Relaxed structures from a DFT study of Mo on In's site in InP (F-43m)

They can include metastable forms and reference structures, such as a clean host or a free molecule. Learned potentials proposed many of the starting structures, and made any amorphous part.

A periodic cell (In26MoP27, charge +3), relaxed in r2SCAN+rVV10:
54
Lattice="-8.8286 0 8.8286 0 8.8286 8.8286 -8.8286 8.8286 0" pbc="T T T"
In -2.99 2.998 0.074
In -5.862 5.872 0.058
In -2.966 0.055 2.97
In -5.877 2.956 2.951
In -0.065 2.99 2.98
In -8.774 5.869 2.967
In -2.957 5.885 2.959
In -5.857 8.783 2.971
P -4.409 4.399 4.417
P -7.361 7.362 4.433
P -10.28 10.276 4.434
In -8.76 2.994 5.845
In -2.988 8.78 5.844
In -5.856 0.057 5.857
In -2.945 2.953 5.881
In -11.76 5.908 5.898
In -5.871 5.882 5.868
In -0.056 5.873 5.861
In -8.819 8.822 5.919
In -5.911 11.772 5.905
P -7.367 4.438 7.369
P -10.297 7.357 7.36
P -4.434 7.364 7.364
P -13.222 10.277 7.373
P -7.358 10.296 7.36
P -10.283 13.219 7.372
In -5.849 2.99 8.759
In -8.827 5.924 8.83
In -2.968 5.869 8.77
In -11.738 8.824 8.837
In -5.918 8.825 8.823
In -8.827 11.741 8.832
Mo -8.822 17.611 8.834
P -16.338 10.173 10.139
P -10.208 16.287 10.198
P -10.287 4.438 10.29
P -13.222 7.364 10.297
P -7.358 7.359 10.3
P -10.298 10.297 10.3
P -4.431 10.277 10.289
P -13.244 13.246 10.314
P -7.366 13.218 10.291
In -8.834 8.827 11.74
In -11.754 11.772 11.748
In -5.897 5.906 11.759
P -10.294 7.367 13.225
P -13.247 10.348 13.24
P -7.369 10.279 13.226
P -16.17 13.248 13.242
P -10.321 13.244 13.244
P -13.241 16.174 13.242
P -13.245 13.246 16.166
P -16.278 16.29 16.282
P -10.135 10.155 16.361

A periodic cell (In26MoP27, charge +1, atomic moments summing to 1.7 μB), relaxed in r2SCAN+rVV10:
54
Lattice="-8.8286 0 8.8286 0 8.8286 8.8286 -8.8286 8.8286 0" pbc="T T T"
In -2.937 2.943 0.035
In -5.877 5.886 0.026
In -2.946 0.035 2.946
In -0.03 2.946 2.938
In -5.884 2.956 2.948
In -5.888 8.82 2.939
In -8.806 5.886 2.951
In -2.949 5.891 2.951
P -4.412 4.413 4.416
P -7.357 7.363 4.422
P -10.295 10.296 4.426
In -5.881 0.035 5.881
In -8.8 2.943 5.893
In -2.944 2.956 5.883
In -11.765 5.894 5.892
In -5.881 5.89 5.877
In -0.025 5.889 5.879
In -8.826 8.832 5.896
In -2.94 8.82 5.891
In -5.894 11.773 5.894
P -7.36 4.429 7.358
P -10.297 7.359 7.358
P -4.425 7.362 7.357
P -13.228 10.296 7.36
P -7.357 10.298 7.36
P -10.294 13.235 7.362
In -5.891 2.945 8.792
In -8.829 5.902 8.828
In -2.952 5.888 8.8
In -11.759 8.831 8.829
In -5.897 8.832 8.829
In -8.828 11.764 8.829
Mo -8.823 17.609 8.834
P -16.292 10.21 10.189
P -10.232 16.26 10.227
P -10.297 4.429 10.3
P -13.231 7.363 10.301
P -7.359 7.359 10.3
P -10.298 10.298 10.299
P -4.427 10.297 10.3
P -13.249 13.235 10.3
P -7.36 13.234 10.297
In -5.892 5.895 11.764
In -8.83 8.832 11.761
In -11.765 11.772 11.762
P -10.299 7.364 13.237
P -13.242 10.317 13.244
P -7.36 10.296 13.233
P -16.181 13.237 13.239
P -10.304 13.235 13.249
P -13.241 16.183 13.243
P -13.235 13.234 16.185
P -10.187 10.201 16.305
P -16.253 16.261 16.258

A periodic cell (In26MoP27, charge -1), relaxed in r2SCAN+rVV10:
54
Lattice="-8.8286 0 8.8286 0 8.8286 8.8286 -8.8286 8.8286 0" pbc="T T T"
In -5.881 2.943 2.948
P -4.412 4.418 4.416
P -7.356 7.354 4.415
P -10.304 10.299 4.411
In -2.945 2.946 5.883
In -5.887 5.893 5.889
In -8.832 8.834 5.877
P -7.354 4.413 7.356
P -10.3 7.353 7.356
P -4.412 7.354 7.36
P -13.244 10.298 7.353
P -7.357 10.296 7.358
P -10.303 13.239 7.355
In -8.829 5.883 8.829
Mo -17.655 8.828 8.829
In -11.778 8.833 8.824
In -5.878 8.834 8.832
In -14.739 11.744 8.841
In -8.829 11.781 8.828
In -11.736 14.744 8.849
P -16.286 10.193 10.202
P -10.169 16.291 10.177
P -10.302 4.413 10.304
P -13.241 7.355 10.3
P -7.356 7.355 10.301
P -10.299 10.296 10.301
P -4.409 10.297 10.308
P -13.245 13.243 10.289
P -7.352 13.236 10.305
In -17.642 11.747 11.748
In -8.844 14.739 11.741
In -11.729 17.628 11.733
In -11.768 5.894 11.77
In -14.732 8.843 11.752
In -8.825 8.834 11.78
In -11.772 11.784 11.766
In -14.707 14.718 11.778
P -10.299 7.355 13.246
P -13.244 10.317 13.242
P -7.35 10.297 13.248
P -16.193 13.245 13.243
P -10.296 13.242 13.243
P -13.243 16.21 13.243
In -11.756 8.845 14.732
In -8.84 11.749 14.735
In -14.718 11.784 14.716
In -17.639 14.743 14.749
In -11.781 14.718 14.706
In -14.752 17.628 14.756
P -13.242 13.242 16.193
P -10.203 10.198 16.281
P -16.308 16.29 16.315
In -11.749 11.746 17.646
In -14.745 14.74 17.641

A periodic cell (In26MoP27, charge -1, atomic moments summing to 1.5 μB), relaxed in r2SCAN+rVV10:
54
Lattice="-8.8286 0 8.8286 0 8.8286 8.8286 -8.8286 8.8286 0" pbc="T T T"
In -5.879 2.933 2.949
In -8.817 11.752 2.938
In -5.874 8.831 2.961
P -4.412 4.41 4.417
P -7.351 7.347 4.425
P -10.3 10.293 4.411
In -2.947 2.936 5.883
In -5.888 5.876 5.899
In -8.824 8.835 5.882
P -7.362 4.392 7.363
P -4.41 7.348 7.358
P -10.299 7.357 7.358
P -13.252 10.291 7.352
P -7.351 10.3 7.361
P -10.301 13.236 7.35
Mo -8.832 0.108 8.824
In -8.83 5.882 8.826
In -11.781 8.833 8.829
In -5.875 8.832 8.83
In -14.73 11.737 8.85
In -8.826 11.784 8.83
In -5.93 14.747 8.816
In -11.721 14.752 8.845
P -10.126 16.301 10.14
P -10.296 4.394 10.293
P -13.244 7.35 10.303
P -7.358 7.356 10.299
P -16.234 10.173 10.272
P -10.302 10.3 10.299
P -4.402 10.29 10.308
P -7.35 13.235 10.313
P -13.241 13.251 10.291
In -8.837 14.751 11.738
In -11.706 17.606 11.716
In -11.768 5.878 11.761
In -8.831 8.835 11.775
In -11.775 11.784 11.771
In -14.702 14.725 11.778
P -10.303 7.348 13.237
P -13.239 10.317 13.245
P -7.353 10.291 13.249
P -16.186 13.256 13.247
P -10.303 13.257 13.237
P -13.242 16.219 13.244
In -11.781 8.831 14.701
In -14.71 11.783 14.713
In -8.844 11.757 14.709
In -11.783 14.724 14.705
In -17.648 14.754 14.751
In -14.778 17.605 14.772
P -10.26 10.199 16.208
P -13.245 13.254 16.19
P -16.349 16.297 16.356
In -11.765 11.745 17.635

A periodic cell (In26MoP27, charge -3), relaxed in r2SCAN+rVV10:
54
Lattice="-8.8286 0 8.8286 0 8.8286 8.8286 -8.8286 8.8286 0" pbc="T T T"
In -2.936 5.857 2.925
P -4.418 4.385 4.412
P -7.346 7.336 4.413
P -10.318 10.274 4.392
In -5.899 5.857 5.901
In -8.832 8.823 5.861
In -2.957 8.805 5.864
In -11.78 11.734 5.888
P -13.28 10.272 7.343
P -7.357 10.293 7.35
P -10.319 13.232 7.339
P -7.369 4.358 7.354
P -10.312 7.341 7.35
P -4.405 7.319 7.358
Mo -8.882 0.189 8.78
In -8.843 5.849 8.816
In -11.804 8.824 8.825
In -5.872 8.82 8.816
In -8.832 11.795 8.825
In -14.758 11.691 8.891
In -11.684 14.774 8.893
P -10.027 16.353 10.06
P -16.267 10.1 10.236
P -10.304 4.358 10.29
P -13.254 7.338 10.311
P -7.369 7.339 10.287
P -10.311 10.294 10.296
P -4.393 10.271 10.296
P -13.253 13.245 10.269
P -7.343 13.231 10.315
In -17.604 11.696 11.744
In -8.865 14.779 11.701
In -11.667 17.537 11.66
In -8.842 8.822 11.78
In -14.714 8.857 11.78
In -5.886 11.729 11.764
In -11.792 11.789 11.773
In -14.701 14.703 11.781
P -10.3 7.318 13.244
P -13.237 10.309 13.248
P -16.207 13.246 13.235
P -10.313 13.274 13.215
P -13.264 16.243 13.223
P -7.36 10.275 13.253
In -8.894 11.743 14.686
In -14.709 11.788 14.696
In -11.813 14.723 14.675
In -17.599 14.771 14.794
In -14.836 17.537 14.811
P -10.312 10.209 16.16
P -13.27 13.274 16.181
P -16.44 16.355 16.45
In -11.789 11.738 17.586
In -14.795 14.784 17.616

A periodic cell (In26MoP27, charge -3, atomic moments summing to 1.3 μB), relaxed in r2SCAN+rVV10:
54
Lattice="-8.8286 0 8.8286 0 8.8286 8.8286 -8.8286 8.8286 0" pbc="T T T"
P -4.415 4.406 4.415
P -7.363 7.33 4.404
P -10.299 10.297 4.401
In -5.894 5.884 5.903
In -8.826 8.826 5.866
In -11.775 11.754 5.889
P -7.354 4.38 7.361
P -10.299 7.348 7.359
P -4.391 7.336 7.364
P -13.266 10.294 7.358
P -7.348 10.295 7.353
P -10.308 13.235 7.35
Mo -8.833 0.124 8.825
In -8.826 5.86 8.83
In -11.796 8.827 8.83
In -5.859 8.827 8.826
In -8.83 11.787 8.828
In -14.737 11.735 8.897
In -11.685 14.76 8.89
P -10.076 16.334 10.1
P -16.258 10.195 10.237
P -10.294 4.38 10.303
P -13.259 7.334 10.294
P -7.354 7.352 10.302
P -10.307 10.294 10.307
P -4.387 10.291 10.302
P -7.349 13.234 10.307
P -13.236 13.263 10.295
In -8.884 14.749 11.7
In -11.674 17.578 11.687
In -11.76 5.883 11.757
In -8.831 8.827 11.793
In -14.739 8.851 11.753
In -17.592 11.738 11.757
In -11.79 11.789 11.781
In -5.883 11.752 11.767
In -14.688 14.718 11.794
P -13.248 10.307 13.237
P -16.182 13.263 13.249
P -10.309 13.258 13.237
P -13.243 16.252 13.243
P -10.293 7.333 13.258
P -7.355 10.296 13.261
In -11.753 8.859 14.725
In -8.886 11.748 14.73
In -14.701 11.789 14.699
In -11.797 14.719 14.692
In -17.6 14.753 14.792
In -14.806 17.578 14.804
P -10.238 10.213 16.24
P -13.25 13.261 16.186
P -16.4 16.334 16.396
In -11.749 11.746 17.597
In -14.795 14.757 17.598

A periodic cell (In26MoP27, charge -2, atomic moments summing to 0.6 μB), relaxed in r2SCAN+rVV10:
54
Lattice="-8.8286 0 8.8286 0 8.8286 8.8286 -8.8286 8.8286 0" pbc="T T T"
P -4.407 4.407 4.412
P -7.347 7.345 4.413
P -10.303 10.289 4.402
In -5.886 5.879 5.894
In -8.824 8.831 5.87
In -11.771 11.757 5.883
P -13.252 10.288 7.348
P -10.304 13.235 7.347
P -7.351 4.386 7.355
P -10.295 7.35 7.356
P -4.401 7.345 7.356
P -7.35 10.298 7.353
Mo -8.835 0.1 8.816
In -8.825 5.866 8.823
In -11.782 8.831 8.826
In -5.867 8.831 8.825
In -8.823 11.79 8.827
In -14.729 11.727 8.866
In -11.702 14.765 8.864
P -10.092 16.32 10.117
P -16.248 10.164 10.234
P -10.292 4.385 10.297
P -13.241 7.345 10.302
P -7.354 7.35 10.295
P -10.298 10.298 10.299
P -4.392 10.285 10.305
P -7.341 13.235 10.311
P -13.233 13.253 10.284
In -8.853 14.758 11.72
In -11.691 17.581 11.698
In -11.757 5.879 11.759
In -14.715 8.842 11.767
In -8.825 8.831 11.781
In -17.614 11.726 11.752
In -11.775 11.786 11.774
In -5.875 11.754 11.769
In -14.696 14.714 11.781
P -10.293 7.342 13.244
P -13.235 10.309 13.242
P -16.19 13.25 13.244
P -10.295 13.257 13.233
P -13.241 16.223 13.238
P -7.343 10.287 13.252
In -11.761 8.838 14.712
In -8.858 11.743 14.713
In -14.703 11.785 14.705
In -11.785 14.718 14.696
In -17.616 14.759 14.77
In -14.787 17.581 14.787
P -10.244 10.2 16.224
P -13.245 13.255 16.189
P -16.369 16.318 16.382
In -11.756 11.738 17.615
In -14.764 14.759 17.625

A periodic cell (In26MoP27, charge -2, atomic moments summing to 2.1 μB), relaxed in r2SCAN+rVV10:
54
Lattice="-8.8286 0 8.8286 0 8.8286 8.8286 -8.8286 8.8286 0" pbc="T T T"
P -4.409 4.405 4.413
P -7.358 7.336 4.396
P -10.29 10.295 4.385
In -5.882 5.893 5.889
In -8.822 8.83 5.862
In -11.778 11.74 5.875
In -8.798 14.722 5.936
P -7.341 10.288 7.349
P -10.302 13.209 7.344
P -7.353 4.406 7.355
P -4.384 7.338 7.362
P -10.301 7.36 7.35
P -13.273 10.293 7.354
Mo -8.816 0.096 8.832
In -8.825 5.888 8.823
In -11.795 8.829 8.825
In -5.853 8.828 8.826
In -8.823 11.766 8.826
In -5.945 14.722 8.791
In -14.733 11.762 8.865
In -11.703 14.721 8.857
P -10.094 16.256 10.103
P -10.294 4.409 10.296
P -13.263 7.339 10.289
P -7.348 7.36 10.3
P -16.24 10.242 10.259
P -10.304 10.286 10.304
P -4.375 10.292 10.297
P -7.343 13.211 10.308
P -13.237 13.256 10.305
In -8.853 14.722 11.714
In -11.666 17.573 11.676
In -11.769 5.893 11.761
In -8.825 8.829 11.791
In -14.734 8.854 11.751
In -5.87 11.741 11.776
In -17.618 11.775 11.759
In -11.783 11.775 11.78
In -14.687 14.731 11.787
P -13.237 10.293 13.242
P -16.164 13.261 13.244
P -10.313 13.258 13.235
P -13.239 16.255 13.238
P -10.29 7.336 13.255
P -7.354 10.296 13.268
In -11.739 8.857 14.732
In -14.695 11.777 14.699
In -8.864 11.772 14.722
In -11.793 14.73 14.688
In -14.81 17.572 14.802
P -10.228 10.236 16.234
P -13.238 13.255 16.174
P -16.383 16.255 16.376
In -11.743 11.762 17.612

A periodic cell (In26MoP27, atomic moments summing to 0.8 μB), relaxed in r2SCAN+rVV10:
54
Lattice="-8.8286 0 8.8286 0 8.8286 8.8286 -8.8286 8.8286 0" pbc="T T T"
In -5.895 5.894 0.001
In -5.881 2.949 2.949
In -0.016 2.941 2.936
In -8.817 5.902 2.931
In -11.747 8.828 2.927
P -4.413 4.418 4.415
P -7.354 7.359 4.422
P -10.297 10.299 4.422
In -8.814 2.94 5.893
In -2.947 2.95 5.882
In -11.773 5.893 5.885
In -5.882 5.891 5.888
In -0.013 5.902 5.896
In -8.826 8.835 5.889
In -5.885 11.778 5.893
P -7.358 4.421 7.36
P -10.299 7.359 7.357
P -4.415 7.358 7.359
P -13.246 10.3 7.354
P -7.353 10.299 7.361
P -10.298 13.235 7.356
In -11.743 2.922 8.832
In -5.915 2.923 8.828
In -8.828 5.897 8.828
In -11.775 8.836 8.823
In -5.881 8.835 8.833
In -8.828 11.773 8.828
In -11.758 14.726 8.829
Mo -8.824 17.631 8.83
P -16.3 10.196 10.211
P -10.207 16.272 10.198
P -10.298 4.422 10.299
P -13.24 7.36 10.3
P -7.356 7.36 10.301
P -10.301 10.299 10.297
P -4.411 10.299 10.305
P -13.253 13.237 10.293
P -7.356 13.234 10.302
In -11.776 5.892 11.769
In -5.885 5.893 11.771
In -14.726 8.834 11.762
In -8.83 8.836 11.767
In -11.772 11.779 11.762
P -10.301 7.36 13.237
P -13.24 10.316 13.243
P -7.358 10.299 13.239
P -16.184 13.243 13.247
P -10.301 13.243 13.24
P -13.242 16.197 13.244
In -11.758 8.833 14.726
In -5.91 8.827 14.732
P -13.229 13.236 16.192
P -10.185 10.195 16.28
P -16.278 16.266 16.289

A periodic cell (In26MoP27, atomic moments summing to 2.3 μB), relaxed in r2SCAN+rVV10:
54
Lattice="-8.8286 0 8.8286 0 8.8286 8.8286 -8.8286 8.8286 0" pbc="T T T"
In -2.922 0.013 2.924
In -5.883 2.949 2.942
In -8.822 5.914 2.938
In -2.935 5.869 2.937
In -8.82 11.748 2.934
In -5.861 8.822 2.972
P -4.412 4.407 4.417
P -7.348 7.353 4.431
P -10.294 10.294 4.424
In -5.907 0.014 5.904
In -2.941 2.951 5.888
In -11.771 5.891 5.887
In -5.891 5.869 5.894
In -8.822 8.829 5.894
In -2.965 8.826 5.86
P -4.423 7.355 7.349
P -7.368 4.39 7.362
P -10.298 7.355 7.362
P -13.236 10.295 7.362
P -7.357 10.306 7.36
P -10.297 13.249 7.358
Mo -8.831 0.055 8.827
In -14.722 5.915 8.839
In -8.83 5.883 8.827
In -2.929 5.92 8.822
In -11.767 8.831 8.835
In -5.89 8.831 8.822
In -14.73 11.747 8.834
In -8.827 11.783 8.83
In -2.934 11.751 8.817
P -10.19 16.281 10.204
P -10.291 4.391 10.293
P -13.228 7.355 10.312
P -7.36 7.355 10.295
P -16.223 10.165 10.266
P -10.298 10.305 10.299
P -4.418 10.295 10.296
P -13.244 13.246 10.294
P -7.355 13.247 10.304
In -5.888 5.891 11.768
In -8.834 8.83 11.764
In -11.771 11.782 11.769
P -10.306 7.354 13.231
P -13.241 10.324 13.244
P -7.361 10.296 13.234
P -16.186 13.246 13.244
P -10.303 13.248 13.242
P -13.243 16.194 13.243
In -8.832 5.92 14.726
In -14.714 11.782 14.717
In -8.842 11.753 14.714
P -10.265 10.185 16.215
P -13.242 13.248 16.189
P -16.281 16.282 16.296

A periodic cell (In26MoP27, charge +2, atomic moments summing to 0.9 μB), relaxed in r2SCAN+rVV10:
54
Lattice="-8.8286 0 8.8286 0 8.8286 8.8286 -8.8286 8.8286 0" pbc="T T T"
In -5.872 5.874 0.04
In -2.947 2.969 0.054
In -2.953 0.042 2.957
In -5.887 2.96 2.954
In -0.05 2.975 2.965
In -8.792 5.885 2.951
In -2.958 5.889 2.95
In -5.879 8.8 2.961
P -4.411 4.408 4.417
P -7.362 7.358 4.432
P -10.285 10.285 4.43
In -5.876 0.042 5.874
In -8.777 2.98 5.858
In -2.938 2.958 5.877
In -11.767 5.903 5.896
In -5.872 5.888 5.876
In -0.04 5.882 5.872
In -8.822 8.827 5.911
In -2.949 8.797 5.867
In -5.893 11.767 5.903
P -7.367 4.438 7.361
P -10.302 7.36 7.361
P -4.423 7.364 7.361
P -13.231 10.293 7.362
P -7.354 10.296 7.362
P -10.288 13.227 7.366
In -5.884 2.965 8.778
In -8.827 5.92 8.829
In -2.958 5.874 8.787
In -11.757 8.832 8.83
In -5.897 8.833 8.827
In -8.827 11.752 8.829
Mo -8.822 17.613 8.833
P -16.299 10.17 10.165
P -10.243 16.283 10.201
P -10.288 4.44 10.298
P -13.234 7.365 10.297
P -7.351 7.363 10.299
P -10.3 10.297 10.297
P -4.423 10.294 10.299
P -13.251 13.237 10.304
P -7.366 13.225 10.295
In -8.834 8.829 11.746
In -5.89 5.901 11.761
In -11.767 11.767 11.752
P -10.294 7.359 13.225
P -13.241 10.324 13.244
P -7.369 10.287 13.229
P -16.167 13.241 13.245
P -10.321 13.243 13.239
P -13.243 16.183 13.244
P -13.233 13.236 16.18
P -10.18 10.157 16.336
P -16.249 16.278 16.281

A periodic cell (In63MoP64, charge +2, atomic moments summing to 1.1 μB), relaxed in r2SCAN+rVV10:
128
Lattice="-11.7714 0 11.7714 0 11.7714 11.7714 -11.7714 11.7714 0" pbc="T T T"
In -2.934 2.944 0.022
In -5.888 5.894 0.013
In -8.835 8.834 0.02
In -2.939 0.022 2.939
In -0.02 2.943 2.936
In -5.885 2.95 2.946
In -8.827 5.888 2.945
In -2.946 5.889 2.945
In -11.753 8.836 2.937
In -5.89 8.829 2.945
In -8.837 11.759 2.936
P -4.413 4.415 4.414
P -7.358 7.353 4.415
P -10.305 10.303 4.419
P -13.236 13.239 4.416
In -5.887 0.014 5.884
In -2.944 2.95 5.884
In -8.829 2.95 5.886
In -11.76 5.893 5.883
In -5.887 5.884 5.885
In -0.013 5.892 5.887
In -14.716 8.834 5.884
In -8.826 8.828 5.885
In -2.949 8.827 5.884
In -11.772 11.776 5.897
In -5.886 11.763 5.886
P -7.361 4.415 7.357
P -10.302 7.36 7.359
P -4.415 7.353 7.356
P -13.248 10.298 7.357
P -7.359 10.296 7.36
P -16.186 13.246 7.357
P -10.296 13.243 7.358
P -13.243 16.182 7.359
In -8.835 0.021 8.83
In -11.754 2.941 8.835
In -5.888 2.95 8.824
In -14.716 5.891 8.827
In -8.828 5.889 8.824
In -2.946 5.888 8.826
In -17.659 8.833 8.826
In -11.775 8.836 8.829
In -5.884 8.828 8.825
In -0.022 8.835 8.831
In -14.716 11.778 8.828
In -8.83 11.773 8.831
In -2.934 11.758 8.835
In -11.771 14.715 8.829
In -8.83 17.658 8.828
P -10.309 4.423 10.304
P -13.249 7.359 10.296
P -7.36 7.36 10.298
P -16.188 10.298 10.296
P -10.301 10.298 10.3
P -4.418 10.305 10.303
P -19.129 13.238 10.304
P -13.243 13.24 10.298
P -7.358 13.244 10.296
P -16.186 16.182 10.297
P -10.297 16.182 10.297
P -13.237 19.122 10.304
In -8.837 2.945 11.747
In -2.939 8.833 11.749
In -11.772 5.906 11.771
In -5.885 5.893 11.757
In -14.716 8.836 11.77
In -8.829 8.836 11.772
In -17.649 11.777 11.769
In -11.773 11.774 11.771
In -5.896 11.777 11.771
In -14.715 14.715 11.768
In -8.831 14.715 11.772
In -11.772 17.645 11.771
Mo -11.768 23.522 11.774
P -22.173 13.139 13.135
P -13.235 4.424 13.237
P -16.184 7.36 13.245
P -10.296 7.359 13.246
P -19.127 10.305 13.238
P -13.244 10.298 13.242
P -7.357 10.299 13.245
P -16.187 13.243 13.244
P -10.301 13.24 13.243
P -4.416 13.239 13.236
P -19.14 16.176 13.237
P -13.248 16.181 13.244
P -7.359 16.181 13.244
P -16.176 19.138 13.242
P -10.307 19.121 13.239
P -13.159 22.166 13.151
In -8.829 5.89 14.714
In -11.77 8.835 14.713
In -5.886 8.833 14.715
In -14.715 11.773 14.71
In -8.829 11.777 14.714
In -17.66 14.719 14.712
In -11.775 14.715 14.712
In -14.715 17.658 14.713
P -13.243 7.36 16.182
P -16.186 10.296 16.182
P -10.297 10.298 16.185
P -19.139 13.241 16.174
P -13.25 13.243 16.184
P -7.359 13.247 16.184
P -22.074 16.174 16.174
P -16.188 16.186 16.185
P -10.302 16.181 16.182
P -19.129 19.129 16.185
P -13.243 19.139 16.174
P -16.178 22.077 16.177
In -11.773 11.776 17.644
In -8.829 8.833 17.657
In -20.6 14.718 17.656
In -14.716 14.718 17.657
In -17.659 17.662 17.656
P -13.241 10.303 19.121
P -16.175 13.24 19.14
P -10.309 13.239 19.125
P -19.127 16.186 19.128
P -13.242 16.173 19.14
P -22.073 19.138 19.139
P -16.187 19.129 19.127
P -19.138 22.077 19.136
In -17.656 14.719 20.601
P -16.175 16.175 22.076
P -19.14 19.138 22.071
P -13.137 13.133 22.182
P -22.159 22.165 22.16

A periodic cell (In63MoP64, charge +1, atomic moments summing to 1.7 μB), relaxed in r2SCAN+rVV10:
128
Lattice="-11.7714 0 11.7714 0 11.7714 11.7714 -11.7714 11.7714 0" pbc="T T T"
In -2.935 2.935 0.023
In -5.887 5.887 0.012
In -8.833 8.835 0.021
In -2.936 0.019 2.937
In -5.887 2.947 2.948
In -0.02 2.936 2.935
In -8.825 5.887 2.947
In -2.946 5.89 2.947
In -11.752 8.835 2.938
In -5.885 8.828 2.945
In -8.835 11.753 2.936
P -4.414 4.417 4.415
P -7.357 7.36 4.415
P -10.305 10.306 4.42
P -13.239 13.239 4.42
In -5.885 0.007 5.886
In -8.824 2.947 5.885
In -2.947 2.947 5.887
In -11.762 5.887 5.885
In -5.886 5.889 5.886
In -0.009 5.887 5.887
In -14.714 8.83 5.887
In -8.826 8.828 5.887
In -2.945 8.828 5.885
In -11.772 11.774 5.899
In -5.886 11.762 5.886
In -8.83 14.715 5.885
P -7.357 4.416 7.357
P -10.301 7.362 7.36
P -4.414 7.36 7.357
P -13.246 10.298 7.359
P -7.361 10.301 7.361
P -16.183 13.243 7.359
P -10.297 13.248 7.359
P -13.244 16.184 7.36
In -8.835 0.019 8.835
In -11.751 2.936 8.837
In -5.884 2.947 8.824
In -14.712 5.884 8.832
In -8.825 5.89 8.825
In -2.946 5.887 8.825
In -17.655 8.829 8.829
In -11.771 8.833 8.831
In -5.888 8.827 8.826
In -0.019 8.836 8.834
In -14.712 11.774 8.831
In -8.832 11.774 8.832
In -2.937 11.754 8.836
In -11.772 14.714 8.831
In -5.884 14.715 8.832
In -8.828 17.656 8.829
P -10.305 4.422 10.304
P -13.245 7.36 10.297
P -7.36 7.361 10.301
P -16.184 10.298 10.297
P -10.301 10.302 10.301
P -4.422 10.306 10.305
P -19.123 13.239 10.303
P -13.242 13.244 10.3
P -7.359 13.248 10.298
P -16.183 16.183 10.298
P -10.296 16.185 10.297
P -13.238 19.124 10.304
In -8.837 2.936 11.749
In -11.772 5.901 11.772
In -5.885 5.887 11.761
In -14.711 8.833 11.772
In -8.832 8.833 11.772
In -2.938 8.836 11.751
In -17.643 11.774 11.771
In -11.771 11.774 11.772
In -5.9 11.774 11.772
In -14.712 14.714 11.77
In -8.831 14.714 11.773
In -11.772 17.644 11.771
Mo -11.771 23.539 11.772
P -22.166 13.147 13.147
P -13.238 4.421 13.24
P -16.182 7.362 13.243
P -10.297 7.36 13.246
P -19.121 10.307 13.238
P -13.242 10.302 13.242
P -7.359 10.299 13.246
P -16.184 13.248 13.246
P -10.3 13.243 13.243
P -4.42 13.239 13.241
P -19.14 16.176 13.236
P -13.246 16.185 13.246
P -7.36 16.183 13.245
P -16.176 19.139 13.241
P -10.305 19.123 13.239
P -13.15 22.162 13.15
In -8.83 5.885 14.712
In -11.772 8.833 14.712
In -5.887 8.83 14.714
In -14.711 11.774 14.711
In -8.831 11.774 14.712
In -17.659 14.715 14.712
In -11.771 14.714 14.712
In -14.716 17.656 14.714
P -13.242 7.362 16.184
P -16.182 10.302 16.182
P -10.297 10.299 16.185
P -19.138 13.241 16.176
P -13.245 13.248 16.185
P -7.359 13.242 16.184
P -22.077 16.177 16.175
P -16.188 16.184 16.188
P -10.298 16.183 16.184
P -19.129 19.126 16.185
P -13.243 19.139 16.176
P -16.175 22.073 16.175
In -11.771 11.774 17.644
In -8.829 8.83 17.656
In -14.713 14.715 17.659
In -17.657 17.657 17.657
P -13.238 10.306 19.123
P -16.177 13.24 19.139
P -10.303 13.239 19.124
P -19.126 16.184 19.128
P -13.237 16.177 19.139
P -22.072 19.139 19.139
P -16.185 19.125 19.129
P -19.139 22.073 19.139
P -16.175 16.177 22.08
P -19.138 19.139 22.074
P -13.148 13.147 22.168
P -22.164 22.163 22.166
